Relaxed structures: BeZnO2

One point defect at a time was put into BeZnO2: O vacancy (next to 1 Be); O vacancy (next to 3 Be and 1 Zn); Zn vacancy. The perfect cell has 36 atoms. Its lattice was held, and the atoms relaxed.

A neutral O vacancy (next to 1 Be) in BeZnO2 (P3m1), 36-atom cell, relaxed in PBE (Quantum ESPRESSO):
{"group": "R3m", "cell": {"a": 8.901, "c": 15.029}, "sites": [["Be", "3a", 0, 0, 0.162], ["Be", "3a", 0, 0, 0.4952], ["Be", "3a", 0, 0, 0.8504], ["Be", "18c", 0.0023, 0.339, 0.8282], ["O", "3a", 0, 0, 0.0547], ["O", "3a", 0, 0, 0.3886], ["O", "9b", 0.214, 0.107, 0.8641], ["O", "9b", 0.2198, 0.4396, 0.196], ["O", "9b", 0.2211, 0.1105, 0.1961], ["O", "18c", 0.0082, 0.3371, 0.3879], ["Zn", "9b", 0.1854, 0.0927, 0.6682], ["Zn", "9b", 0.2201, 0.4403, 0.6631], ["Zn", "9b", 0.2221, 0.4443, 0.9949]]}

A neutral O vacancy (next to 3 Be and 1 Zn) in BeZnO2 (P3m1), 36-atom cell, relaxed in PBE (Quantum ESPRESSO):
{"group": "R3m", "cell": {"a": 8.901, "c": 15.029}, "sites": [["Be", "9b", 0.0732, 0.5366, 0.3856], ["Be", "9b", 0.1088, 0.2176, 0.0505], ["Be", "9b", 0.1105, 0.221, 0.3847], ["O", "3a", 0, 0, 0.0882], ["O", "3a", 0, 0, 0.4228], ["O", "9b", 0.1066, 0.2132, 0.9449], ["O", "9b", 0.1096, 0.5548, 0.9458], ["O", "9b", 0.1107, 0.5553, 0.2828], ["O", "18c", 0.0034, 0.3291, 0.0871], ["Zn", "3a", 0, 0, 0.2188], ["Zn", "3a", 0, 0, 0.5561], ["Zn", "3a", 0, 0, 0.8577], ["Zn", "18c", 0.001, 0.3292, 0.8858]]}

A neutral Zn vacancy in BeZnO2 (P3m1), 36-atom cell, spin-polarized, relaxed in PBE (Quantum ESPRESSO):
{"group": "R3m", "cell": {"a": 8.901, "c": 15.029}, "sites": [["Be", "9b", 0.1055, 0.2109, 0.7185], ["Be", "9b", 0.1081, 0.554, 0.0518], ["Be", "9b", 0.1095, 0.219, 0.0539], ["O", "3a", 0, 0, 0.0905], ["O", "3a", 0, 0, 0.4179], ["O", "3a", 0, 0, 0.7449], ["O", "9b", 0.1058, 0.5529, 0.9433], ["O", "9b", 0.1074, 0.2148, 0.9485], ["O", "9b", 0.111, 0.2221, 0.6101], ["O", "18c", 0.0019, 0.3336, 0.4206], ["Zn", "3a", 0, 0, 0.2211], ["Zn", "3a", 0, 0, 0.5488], ["Zn", "18c", 0.0013, 0.3228, 0.8848]]}
